Relaxed structures: SrAu2AgGe

The outermost plane of Ge on both faces of a (010) film of SrAu2AgGe was replaced by Si, Sn or Pb. The film has 20 atoms in its cell. They relaxed, at the in-plane lattice that an earlier step gave it.

A (010) film of SrAu2AgGe, about 9 Å thick ({100} on the underlying tetragonal axes), relaxed in PBEsol:
20
Lattice="10.8963 0 0 0 4.3985 0 0 0 19.7223" pbc="T T F"
Ge 9.191 2.199 6.02
Au 0.709 2.199 6.59
Ag 2.468 0 6.716
Au 8.239 0 6.691
Sr 5.732 2.199 6.789
Au 2.887 2.199 8.379
Sr 10.856 0 8.746
Ag 8.385 2.199 8.664
Ge 4.173 0 8.786
Au 6.707 0 9.004
Au 1.259 2.199 10.718
Ge 9.621 2.199 10.936
Sr 5.408 2.199 10.976
Ag 2.937 0 11.058
Au 8.335 0 11.343
Sr 0.284 0 12.934
Au 2.791 2.199 13.031
Ag 7.916 2.199 13.007
Au 6.157 0 13.133
Ge 3.743 0 13.702

A (010) film of SrAu2AgGe, about 9 Å thick ({100} on the underlying tetragonal axes), with Si for the outermost Ge, relaxed in PBEsol:
20
Lattice="10.8963 0 0 0 4.3985 0 0 0 20.6801" pbc="T T F"
Si 9.164 2.199 6.794
Au 8.326 0 7.127
Au 0.626 2.199 7.133
Ag 2.382 0 7.185
Sr 5.803 2.199 7.24
Au 2.891 2.199 8.837
Ge 4.206 0 9.14
Sr 10.842 0 9.289
Ag 8.382 2.199 9.29
Au 6.725 0 9.453
Au 1.277 2.199 11.227
Ag 2.934 0 11.391
Sr 5.394 2.199 11.391
Ge 9.654 2.199 11.54
Au 8.339 0 11.843
Sr 0.355 0 13.44
Au 6.074 0 13.547
Ag 7.83 2.199 13.495
Au 2.878 2.199 13.553
Si 3.716 0 13.886

A (010) film of SrAu2AgGe, about 9 Å thick ({100} on the underlying tetragonal axes), with Sn for the outermost Ge, relaxed in PBEsol:
20
Lattice="10.8963 0 0 0 4.3985 0 0 0 20.6801" pbc="T T F"
Sn 9.267 2.199 6.17
Au 0.9 2.199 6.985
Ag 2.603 0 7.24
Au 8.092 0 7.159
Sr 5.607 2.199 7.262
Au 2.899 2.199 8.965
Ag 8.332 2.199 9.02
Sr 10.853 0 9.111
Ge 4.144 0 9.406
Au 6.65 0 9.492
Au 1.202 2.199 11.188
Ge 9.592 2.199 11.274
Sr 5.405 2.199 11.569
Ag 2.884 0 11.66
Au 8.347 0 11.715
Sr 0.159 0 13.418
Ag 8.051 2.199 13.44
Au 2.644 2.199 13.521
Au 6.349 0 13.695
Sn 3.819 0 14.51

A (010) film of SrAu2AgGe, about 9 Å thick ({100} on the underlying tetragonal axes), with Pb for the outermost Ge, relaxed in PBEsol:
20
Lattice="10.8963 0 0 0 4.3985 0 0 0 20.6801" pbc="T T F"
Pb 9.295 2.199 5.86
Au 0.9 2.199 7.014
Au 8.103 0 7.147
Ag 2.599 0 7.274
Sr 5.589 2.199 7.279
Ag 8.349 2.199 8.947
Au 2.893 2.199 9.007
Sr 10.85 0 9.11
Ge 4.13 0 9.445
Au 6.639 0 9.46
Au 1.191 2.199 11.22
Ge 9.578 2.199 11.236
Sr 5.402 2.199 11.57
Ag 2.901 0 11.733
Au 8.342 0 11.673
Sr 0.14 0 13.401
Ag 8.047 2.199 13.406
Au 2.655 2.199 13.533
Au 6.348 0 13.667
Pb 3.847 0 14.82
